Relaxed structures: NbMo2

Shear strain was applied to NbMo2 between [1-100] and [0001]. The strain is the decrease of the right angle between them, in hundredths of a radian. Indices refer to the conventional cell of the ordered crystal (P-3m1). On the cubic axes of the simpler crystal in which Nb and Mo aren't told apart, [0001] is of the type <111> and [1-100] is of the type <211>. Only the atoms relaxed in the strained cells.

NbMo2 (P-3m1), +1.5% shear strain between [1-100] and [0001], relaxed in PBE (VASP):
{"group": "C2/m", "cell": {"a": 7.827, "b": 4.519, "c": 2.793, "beta": 90.86}, "sites": [["Mo", "4i", 0.1666, 0.5, 0.3388], ["Nb", "2a", 0, 0, 0]]}

NbMo2 (P-3m1), +3% shear strain between [1-100] and [0001], relaxed in PBE (VASP):
{"group": "C2/m", "cell": {"a": 7.827, "b": 4.519, "c": 2.794, "beta": 91.72}, "sites": [["Mo", "4i", 0.1665, 0.5, 0.3389], ["Nb", "2a", 0, 0, 0]]}

NbMo2 (P-3m1), +4.5% shear strain between [1-100] and [0001], relaxed in PBE (VASP):
{"group": "C2/m", "cell": {"a": 7.828, "b": 4.519, "c": 2.794, "beta": 92.58}, "sites": [["Mo", "4i", 0.1664, 0.5, 0.339], ["Nb", "2a", 0, 0, 0]]}
